Crystal record: CsYTl2Br6 (R3)

CsYTl2Br6 was modelled from CsYTl2Cl6 (R3) by replacing Cl by Br.

How was it computed?
The geometry is from r2SCAN (our DFT code, 500 eV cutoff) under symmetry constraints. Single-point runs followed with G0W0@PBE (VASP). Values from PBEsol (our DFT code) follow a separate relaxation.

Computing times, on virtual CPUs of a shared AMD EPYC server
Method | k-points | One run
r2SCAN (our DFT code) | 4×4×4 | 54 s on 1 CPU
PBEsol (our DFT code) | 4×4×4 | 31 s on 1 CPU
r2SCAN+SOC (our DFT code) | 4×4×4 | 62 s on 2 CPUs
r2SCAN0 (our DFT code) | 2×2×2 | 72 s on 1 CPU
HSE06 (VASP) | 2×2×2 | not given
G0W0@PBE (VASP) | 2×2×2 | not given
evGW@r2SCAN (VASP) | 2×2×2 | not given
One run is the wall time to compute the 10-atom cell from scratch, at fixed geometry with those k-points, plus any analysis of its bands, orbitals and charges, which differs between methods. Semilocal runs correct the energies, forces and stresses of r2SCAN0 (our DFT code) and HSE06 (VASP) for a coarse k-mesh, and a single run's time leaves them out.

The G0W0@PBE gap is rough, as its basis and k-mesh aren't fully converged. Spin-orbit coupling is left out of the properties listed below, though the crystal holds Tl. The formation energy's elemental references include the Br2 molecule.

What does the calculation predict?
Property | r2SCAN | G0W0@PBE | PBEsol
Band gap (eV) | 4.19 | 5.81 | 3.55
Formation energy (eV/atom) | −1.781 | n/a | −1.571
Volume per atom (Å³) | 41.88 | n/a | 40.04
Mean static permittivity | 8.4 | n/a | 8.8

In r2SCAN the gap is indirect; the valence edge is mainly Br p and Tl s. evGW@r2SCAN tends to overestimate gaps. The self-consistent evGW@r2SCAN in the program VASP gives a band gap of 6.69 eV. Local-orbital LDA in the program CP2K disagrees on the volume per atom, giving 36.96 Å³.

What is known of its stability?
At 0 K, r2SCAN finds no imaginary vibration at the zone centre, though the machine-learned potential PET-MAD-S 1.6 finds a vibration that is very soft or unstable.

Where are the atoms?
The crystal is trigonal (R3). Its primitive cell in extended XYZ format, in Å:
10
Lattice="4.1326 2.3859 7.0794 -4.1326 2.3859 7.0794 0 -4.7719 7.0794" pbc="T T T"
Br -1.309 -1.951 11.8
Br -1.035 2.109 11.8
Br 2.344 -0.158 11.8
Br 1.265 -1.802 8.501
Br -2.193 -0.194 8.501
Br 0.929 1.996 8.501
Y 0 0 10.279
Cs 0 0 21.235
Tl 0 0 16.996
Tl 0 0 5.99